Relaxed structures: LaGe2

Superlattices of LaGe2 and YGe2 were built with (0001) interfaces. Each has n planes of La and then n of Y, and n was varied. Each stands free: its atoms and lattice relaxed, so the two kinds of layer share one in-plane lattice. The two pure crystals are given unstrained, in the same structure.

LaGe2 (P6/mmm), unstable to distortion according to a learned potential, relaxed in r2SCAN (VASP):
{"group": "P6/mmm", "cell": {"a": 4.411, "c": 4.301}, "sites": [["Ge", "2d", "1/3", "2/3", 0.5], ["La", "1a", 0, 0, 0]]}

LaYGe4 (P6/mmm), 1 + 1 superlattice, unstable to distortion according to a learned potential, relaxed in PBEsol (VASP):
{"group": "P6/mmm", "cell": {"a": 4.369, "c": 7.98}, "sites": [["Ge", "4h", "1/3", "2/3", 0.2391], ["La", "1b", 0, 0, 0.5], ["Y", "1a", 0, 0, 0]]}

LaYGe4 (P6/mmm), 2 + 2 superlattice, unstable to distortion according to a learned potential, relaxed in r2SCAN (VASP):
{"group": "P6/mmm", "cell": {"a": 4.395, "c": 16.423}, "sites": [["Ge", "2c", "1/3", "2/3", 0], ["Ge", "2d", "1/3", "2/3", 0.5], ["Ge", "4h", "1/3", "2/3", 0.2381], ["La", "2e", 0, 0, 0.3692], ["Y", "2e", 0, 0, 0.119]]}

LaYGe4 (P6/mmm), 2 + 2 superlattice, unstable to distortion according to a learned potential, relaxed in PBEsol (VASP):
{"group": "P6/mmm", "cell": {"a": 4.38, "c": 15.98}, "sites": [["Ge", "2c", "1/3", "2/3", 0], ["Ge", "2d", "1/3", "2/3", 0.5], ["Ge", "4h", "1/3", "2/3", 0.2387], ["La", "2e", 0, 0, 0.369], ["Y", "2e", 0, 0, 0.1188]]}
